Relaxed structures: WMoN2

In WMoN2, every Mo atom was replaced by Cr, Ru or Ta. Each began in the structure of WMoN2, and the atoms and the lattice relaxed within its symmetry.

WCrN2 (P3m1), spin-polarized, relaxed in PBEsol:
{"group": "P3m1", "cell": {"a": 2.985, "c": 5.636}, "sites": [["Cr", "1a", 0, 0, 0.8809], ["N", "1a", 0, 0, 0.5479], ["N", "1c", "2/3", "1/3", 0.985], ["W", "1c", "2/3", "1/3", 0.3362]]}
